LaNiAl2 (Cmcm)

LaNiAl2 was built from ScNiAl2 (Cmcm) by replacing Sc by La.

Method
The DFT code relaxed the cell in r2SCAN, with the DFT code's soft PAW datasets, plane waves to 500 eV, Gaussian smearing of 0.1 eV. A copy was also relaxed with the hybrid HSE06, PBEsol and the machine-learned potential PET-OMat-S.

Computing times, on virtual CPUs of a shared AMD EPYC server
Method | k-points | One run
r2SCAN | 10×10×6 | 81 s on 1 CPU
PBEsol | 10×10×6 | 63 s on 1 CPU
r2SCAN+rVV10 | 10×10×6 | 1.8 min on 2 CPUs
HSE06 | 8×8×5 | 61 s on 6 CPUs
HISS | 8×8×5 | 64 s on 6 CPUs
PET-OMat-S | n/a | under 1 s on 1 CPU
One run is the wall time to compute the 8-atom cell from scratch, at fixed geometry with those k-points, plus any analysis of its bands, orbitals and charges, which differs between methods.

The properties listed below are for a state with no moment on Ni. The resistivity is only the part that phonons cause in a perfect, ordered crystal, by the Boltzmann equation with harmonic phonons and no thermal expansion. In tests, half of 74 compounds measured 1.1 to 2 times r2SCAN's value, or 1.2 to 2.1 times PBEsol's, in part from their defects. A quarter measured more, carbides often several times as much, and a few about a third less than was computed. The mean over directions is the inverse of the mean conductivity, and is near a polycrystal's value. HSE06 tends to make a metal's bands too wide and its moments too large, so a GGA is often nearer to measurement. The density of states is a broadened average over interpolated bands, and can be 20% or more from the value at the Fermi level itself.

Structure
Orthorhombic, Cmcm (No. 63), with a = 4.079 Å, b = 11.231 Å, c = 6.930 Å
Al 8f (0, 0.6767, 0.059)
La 4c (0, 0.0505, 3/4)
Ni 4c (0, 0.2191, 1/4)

Stability
At 0 K, r2SCAN finds no imaginary vibration in a supercell of 256 atoms.

Properties
Property | r2SCAN | HSE06 | PBEsol | PET-OMat-S
Formation energy (eV/atom) | −0.615 | −0.650 | −0.573 | −0.584
Volume per atom (Å³) | 19.84 | 19.77 | 19.25 | 19.81
Resistivity from phonons at 300 K (mean over directions), in μΩ cm | 28.8 | n/a | 31.8 | n/a
Bulk modulus (GPa) | n/a | n/a | 83 | 77
Density of states at E_F (states/eV per atom) | 0.53 | 0.41 | 0.62 | n/a
Shear modulus (GPa) | n/a | n/a | 43 | 38
Debye temperature from elasticity (K) | n/a | n/a | 348 | 328

It has no band gap in r2SCAN. It has none in HSE06 or HISS either.